Relaxed structures: MgZn6O7

One point defect at a time was put into MgZn6O7: O vacancy (site 1 of 4); O vacancy (site 3 of 4); Zn vacancy (site 1 of 3). The perfect cell has 28 atoms. Its lattice was held, and the atoms relaxed.

MgZn6O7 (Imm2), relaxed in r2SCAN:
{"group": "Imm2", "cell": {"a": 3.224, "b": 22.54, "c": 4.545}, "sites": [["Mg", "2b", 0, 0.5, 0.0044], ["O", "2a", 0, 0, 0.7487], ["O", "4d", 0, 0.1427, 0.7493], ["O", "4d", 0, 0.2857, 0.7489], ["O", "4d", 0, 0.4291, 0.752], ["Zn", "4d", 0, 0.0714, 0.0011], ["Zn", "4d", 0, 0.2142, 0.9989], ["Zn", "4d", 0, 0.3572, 0.9982]]}

MgZn6O7 (Imm2), relaxed in PBEsol:
{"group": "Imm2", "cell": {"a": 3.224, "b": 22.529, "c": 4.54}, "sites": [["Mg", "2a", 0, 0, 0.9953], ["O", "2b", 0, 0.5, 0.2496], ["O", "4d", 0, 0.0711, 0.2485], ["O", "4d", 0, 0.2144, 0.2514], ["O", "4d", 0, 0.3572, 0.251], ["Zn", "4d", 0, 0.1429, 0.0018], ["Zn", "4d", 0, 0.2858, 0.001], ["Zn", "4d", 0, 0.4285, 0.9988]]}

MgZn6O7 (Imm2), relaxed in r2SCAN+D3(BJ)-ATM:
{"group": "Imm2", "cell": {"a": 3.217, "b": 22.489, "c": 4.534}, "sites": [["Mg", "2a", 0, 0, 0.9956], ["O", "2b", 0, 0.5, 0.2515], ["O", "4d", 0, 0.0708, 0.248], ["O", "4d", 0, 0.2143, 0.2511], ["O", "4d", 0, 0.3573, 0.2507], ["Zn", "4d", 0, 0.1428, 0.0018], ["Zn", "4d", 0, 0.2858, 0.001], ["Zn", "4d", 0, 0.4286, 0.9989]]}

A neutral O vacancy (site 1 of 4) in MgZn6O7 (Imm2), 28-atom cell, relaxed in r2SCAN:
27
Lattice="3.2244 0 -4.5448 3.2244 0 4.5448 -1.6122 -11.2701 -2.2724" pbc="T T T"
O 1.628 -9.685 -5.689
Zn 3.223 -6.508 -4.538
Zn 3.226 -3.22 -4.537
Zn 3.224 -9.909 -4.447
O 3.225 -8.162 -3.431
O 3.226 -4.856 -3.424
O 3.241 -1.585 -3.416
Zn 1.61 -8.078 -2.269
Zn 4.839 -8.05 -2.265
Zn 1.613 -4.845 -2.276
Zn 4.835 -4.762 -2.266
Zn 1.612 -1.627 -2.294
Zn 4.836 -1.361 -2.174
O 4.838 -6.414 -1.152
O 4.837 -3.108 -1.159
O 1.612 0 -1.153
O 1.595 -9.698 -1.14
O 1.612 -6.461 -1.142
O 1.612 -3.225 -1.144
Zn 3.224 -9.643 -0.022
Zn 3.225 -6.425 -0.003
Zn 3.222 -3.192 0.003
Mg 0.04 0 -0.014
Mg 3.188 0 -0.021
O 3.224 -8.045 1.128
O 3.224 -4.809 1.13
O 3.207 -1.572 1.133

A neutral O vacancy (site 1 of 4) in MgZn6O7 (Imm2), 28-atom cell, relaxed in PBEsol:
27
Lattice="3.2245 0 -4.5401 3.2245 0 4.5401 -1.6122 -11.2645 -2.27" pbc="T T T"
O 1.628 -9.676 -5.679
Zn 3.223 -6.504 -4.533
Zn 3.226 -3.22 -4.532
Zn 3.224 -9.897 -4.45
O 3.225 -8.159 -3.425
O 3.226 -4.854 -3.419
O 3.241 -1.589 -3.409
Zn 1.61 -8.073 -2.267
Zn 4.838 -8.045 -2.262
Zn 1.613 -4.842 -2.273
Zn 4.836 -4.76 -2.263
Zn 1.612 -1.627 -2.291
Zn 4.836 -1.367 -2.18
O 4.838 -3.106 -1.155
O 1.612 0 -1.158
O 1.595 -9.689 -1.135
O 1.611 -6.457 -1.14
O 4.838 -6.411 -1.149
O 1.612 -3.224 -1.141
Zn 3.224 -9.638 -0.021
Zn 3.226 -6.422 -0.003
Zn 3.223 -3.192 0.003
Mg 0.032 0 -0.02
Mg 3.196 0 -0.027
O 3.224 -8.04 1.129
O 3.224 -4.807 1.13
O 3.207 -1.575 1.135

A neutral O vacancy (site 1 of 4) in MgZn6O7 (Imm2), 28-atom cell, relaxed in r2SCAN+D3(BJ)-ATM:
27
Lattice="3.2172 0 -4.5341 3.2172 0 4.5341 -1.6086 -11.2444 -2.2671" pbc="T T T"
O 1.627 -9.664 -5.675
Zn 3.216 -6.496 -4.527
Zn 3.219 -3.212 -4.526
Zn 3.216 -9.894 -4.433
O 3.218 -8.148 -3.423
O 3.219 -4.846 -3.417
O 3.235 -1.58 -3.408
Zn 1.606 -8.061 -2.264
Zn 4.828 -8.032 -2.259
Zn 1.61 -4.835 -2.27
Zn 4.825 -4.748 -2.26
Zn 1.608 -1.624 -2.29
Zn 4.825 -1.35 -2.166
O 4.827 -3.096 -1.156
O 1.608 0 -1.151
O 1.59 -9.678 -1.136
O 1.608 -6.447 -1.14
O 4.827 -6.399 -1.149
O 1.608 -3.218 -1.142
Zn 3.217 -9.621 -0.023
Zn 3.218 -6.41 -0.003
Zn 3.214 -3.183 0.003
Mg 0.037 0 -0.018
Mg 3.184 0 -0.025
O 3.217 -8.026 1.125
O 3.216 -4.797 1.127
O 3.198 -1.566 1.131

A neutral O vacancy (site 3 of 4) in MgZn6O7 (Imm2), 28-atom cell, relaxed in r2SCAN:
27
Lattice="3.2244 0 -4.5448 3.2244 0 4.5448 -1.6122 -11.2701 -2.2724" pbc="T T T"
O 1.594 -9.606 -5.69
Zn 3.224 -6.448 -4.545
Zn 3.224 -3.208 -4.533
O 3.224 -11.264 -3.414
O 0 -11.172 -3.422
O 3.226 -8.05 -3.382
O 3.224 -4.833 -3.409
O 3.223 -1.57 -3.425
Zn 1.502 -8.045 -2.363
Mg 1.617 -11.248 -2.285
Zn 1.619 -4.852 -2.251
Zn 4.828 -4.874 -2.254
Zn 1.612 -1.562 -2.268
O 1.629 -9.619 -1.147
O 1.634 -6.491 -1.124
O 4.814 -6.503 -1.122
O 1.614 -3.207 -1.143
O 4.834 -3.243 -1.138
Zn -0.001 -9.646 -0.011
Zn 3.224 -3.278 0.025
Zn 3.224 -9.45 0.077
Zn 3.224 -6.667 0.106
O 3.225 -4.934 1.131
O 3.225 -1.611 1.115
Zn 1.734 -8.044 2.171
Mg 1.605 -11.225 2.257
Zn 1.612 -1.621 2.271

A neutral O vacancy (site 3 of 4) in MgZn6O7 (Imm2), 28-atom cell, relaxed in PBEsol:
27
Lattice="3.2245 0 -4.5401 3.2245 0 4.5401 -1.6122 -11.2645 -2.27" pbc="T T T"
O 1.593 -9.593 -5.681
Zn 3.224 -3.21 -4.528
O 3.224 -11.258 -3.419
O 0 -11.162 -3.427
O 3.226 -8.046 -3.376
O 3.224 -4.833 -3.405
O 3.223 -1.575 -3.419
Zn 1.499 -8.038 -2.362
Mg 1.617 -11.241 -2.284
Zn 4.828 -4.874 -2.252
Zn 1.612 -1.562 -2.265
Zn 1.619 -4.851 -2.248
O 1.63 -9.606 -1.143
O 1.635 -6.488 -1.121
O 4.814 -6.501 -1.119
O 1.615 -3.206 -1.141
O 4.834 -3.244 -1.135
Zn -0.001 -9.637 -0.012
Zn -0.001 -6.447 -0.001
Zn 3.224 -3.28 0.025
Zn 3.224 -9.436 0.08
Zn 3.224 -6.667 0.109
O 3.225 -4.936 1.131
O 3.225 -1.617 1.116
Zn 1.738 -8.037 2.167
Mg 1.606 -11.217 2.253
Zn 1.612 -1.622 2.269

A neutral O vacancy (site 3 of 4) in MgZn6O7 (Imm2), 28-atom cell, relaxed in r2SCAN+D3(BJ)-ATM:
27
Lattice="3.2172 0 -4.5341 3.2172 0 4.5341 -1.6086 -11.2444 -2.2671" pbc="T T T"
O 1.589 -9.582 -5.676
Zn 3.217 -3.2 -4.522
O 3.216 -11.238 -3.406
O 0 -11.143 -3.413
O 3.219 -8.032 -3.372
O 3.216 -4.822 -3.402
O 3.216 -1.565 -3.417
Zn 1.492 -8.027 -2.364
Mg 1.614 -11.222 -2.278
Zn 1.608 -1.556 -2.261
Zn 4.817 -4.865 -2.248
Zn 1.616 -4.842 -2.244
O 1.626 -9.595 -1.144
O 1.631 -6.479 -1.122
O 4.802 -6.491 -1.119
O 1.611 -3.199 -1.141
O 4.823 -3.237 -1.135
Zn -0.002 -9.624 -0.011
Zn -0.001 -6.434 0
Zn 3.217 -3.272 0.026
Zn 3.217 -9.421 0.079
Zn 3.217 -6.659 0.108
O 3.217 -4.927 1.127
O 3.218 -1.607 1.112
Zn 1.737 -8.026 2.16
Mg 1.601 -11.197 2.252
Zn 1.608 -1.617 2.266

A neutral Zn vacancy (site 1 of 3) in MgZn6O7 (Imm2), 28-atom cell, spin-polarized, relaxed in r2SCAN:
27
Lattice="3.2244 0 -4.5448 3.2244 0 4.5448 -1.6122 -11.2701 -2.2724" pbc="T T T"
O 1.809 -9.641 -5.767
Zn 3.229 -9.65 -4.482
O 3.227 -11.265 -3.375
O 3.226 -8.025 -3.362
O 3.227 -4.836 -3.415
O 3.222 -1.629 -3.41
Zn 1.588 -8.064 -2.273
Zn 1.601 -4.851 -2.302
Zn 1.608 -1.634 -2.293
O 1.423 -9.641 -1.221
O 1.606 -3.262 -1.155
O 1.612 -6.425 -1.136
O 4.836 -6.413 -1.132
O 4.84 -3.211 -1.146
O 1.612 -0.255 -1.022
Zn 0.001 -6.45 -0.003
Zn 3.222 -6.437 -0.015
Zn 0.003 -3.22 -0.003
Zn 3.218 -3.199 -0.021
Mg 0.005 -0.007 -0.002
Mg 3.221 0 -0.008
O 3.219 -4.799 1.113
O 3.226 -1.619 1.129
O 3.224 -7.859 1.231
Zn 1.637 -8.055 2.279
Zn 1.619 -4.819 2.263
Zn 1.614 -1.585 2.266

A neutral Zn vacancy (site 1 of 3) in MgZn6O7 (Imm2), 28-atom cell, spin-polarized, relaxed in PBEsol:
27
Lattice="3.2245 0 -4.5401 3.2245 0 4.5401 -1.6122 -11.2645 -2.27" pbc="T T T"
O 1.769 -9.626 -5.746
Zn 3.227 -9.646 -4.514
O 3.227 -11.258 -3.396
O 3.226 -8.02 -3.369
O 3.227 -4.837 -3.418
O 3.214 -1.638 -3.405
Mg 1.614 -11.252 -2.278
Zn 1.594 -8.075 -2.266
Zn 1.604 -4.855 -2.302
Zn 1.609 -1.628 -2.273
O 1.46 -9.629 -1.205
O 1.608 -3.277 -1.15
O 1.62 -6.422 -1.131
O 4.829 -6.405 -1.13
O 4.839 -3.212 -1.149
O 1.612 -0.26 -1.008
Zn 0.001 -6.451 -0.014
Zn 3.223 -6.437 -0.011
Zn 0.003 -3.217 -0.007
Zn 3.219 -3.195 -0.024
O 3.221 -4.795 1.114
O 3.234 -1.628 1.131
O 3.225 -7.824 1.26
Mg 1.612 -11.257 2.268
Zn 1.63 -8.065 2.28
Zn 1.618 -4.819 2.256
Zn 1.614 -1.582 2.254

A neutral Zn vacancy (site 1 of 3) in MgZn6O7 (Imm2), 28-atom cell, spin-polarized, relaxed in r2SCAN+D3(BJ)-ATM:
27
Lattice="3.2172 0 -4.5341 3.2172 0 4.5341 -1.6086 -11.2444 -2.2671" pbc="T T T"
O 1.792 -9.619 -5.741
Zn 3.222 -9.628 -4.473
O 3.219 -11.24 -3.367
O 3.219 -8.005 -3.354
O 3.22 -4.824 -3.409
O 3.215 -1.623 -3.404
Mg 1.605 -11.24 -2.274
Zn 1.585 -8.05 -2.266
Zn 1.598 -4.839 -2.298
Zn 1.604 -1.624 -2.287
O 1.431 -9.62 -1.207
O 1.603 -3.253 -1.155
O 1.609 -6.411 -1.134
O 4.825 -6.4 -1.131
O 4.829 -3.205 -1.144
O 1.608 -0.241 -1.024
Zn 0.001 -6.435 -0.005
Zn 3.215 -6.431 -0.015
Zn 0.004 -3.211 -0.005
Zn 3.21 -3.193 -0.022
Mg 0.005 -0.001 0
O 3.212 -4.792 1.108
O 3.218 -1.615 1.125
O 3.217 -7.852 1.227
Zn 1.632 -8.042 2.275
Zn 1.616 -4.809 2.256
Zn 1.611 -1.581 2.26
